Crystal record: Sc6Co7Tl16 (I4/mmm)

The starting structure is that of Ti6Ni7Al16 (Fm-3m), with Ni replaced by Co, Ti replaced by Sc, and Al replaced by Tl.

Method
VASP relaxed the atoms and the lattice in PBE, with PBE PAW potentials (Sc_sv, Co, Tl_d), a 520 eV cutoff, Gaussian smearing of 0.1 eV and 4×4×4 k-points along the computed cell's own vectors. The spins are collinear and spin–orbit coupling is left out, so no moment has an orbital part. An atom's moment is the part within a sphere round it, so the atoms' moments needn't add up to the cell's. In a test, such moments on V to Ni lay typically 0.2 to 0.4 μB from measured ordered moments. In a test, a search of spin orders like the one below ended with antiparallel spins for three in four known antiferromagnets, and with parallel ones for seven in eight ferromagnets.

Computing times, on virtual CPUs of a shared server
Method | k-points | Work | Runs | Total CPU time
PBE (VASP) | 4×4×4 | 1 cell of 29 atoms, relaxed | 10 | 39 h
A total includes any relaxation, mostly from another method's geometry, and further runs for band edges, spin states, other properties or references, whose cells and meshes can differ.

A machine-learned potential finds that the relaxed structure, once disturbed, distorts and gains about 24 meV per atom or more. The atoms moved far, or the cell changed much in shape, as it relaxed. So its bonds may not be those of the starting structure. The PBE formation energy is against the pure elements, each relaxed by the same method, and has no fitted corrections. In a test on known compounds, such values lay typically 0.05 eV per atom from measured enthalpies, and over 0.18 in one case of ten.

Structure
The crystal is tetragonal, I4/mmm (No. 139), with a = 9.538 Å, c = 13.359 Å. These and the sites are of the conventional cell, and the computed one has 29 atoms.

Element | Site | Position | Spin moment in PBE (μB)
Sc | 8h | 0.2185, 0.2185, 0 | 0.00
Sc | 4e | 0, 0, 0.2174 | 0.14
Co | 8f | 1/4, 1/4, 1/4 | 1.03
Co | 4c | 0, 1/2, 0 | −1.04
Co | 2a | 0, 0, 0 | −1.51
Tl | 16n | 0, 0.2436, 0.3785 | 0.00
Tl | 16n | 0, 0.2917, 0.1454 | 0.00

Results
Property | Method and value
Net spin moment of the 29-atom cell | PBE gives 0.85 μB
Formation energy | PBE gives 0.144 eV/atom
Volume | PBE gives 20.95 Å³ per atom

In PBE the state given has antiparallel spins that don't cancel, and no gap or one of under 0.1 eV. Its spins started with sizes of 2.5 μB on Co. The crystal was first relaxed from a start with parallel spins, and two other patterns of signs were then tried at that geometry. The lower lay 8 meV per atom of Co below the first state, so it was relaxed in its turn and is the one given. The first had no atom with a moment of 0.1 μB or more, with a net moment of 0.01 μB for this cell. So small a difference leaves the true order open. The relaxation kept the symmetry of the atoms and their starting spins. Any distortions of under 0.02 Å were then averaged out. The crystal started in the space group Fm-3m and ended in I4/mmm. That change may belong to this one state at 0 K, and need not be seen in a sample.

As the formation energy is positive, the crystal is unstable against its elements in this method.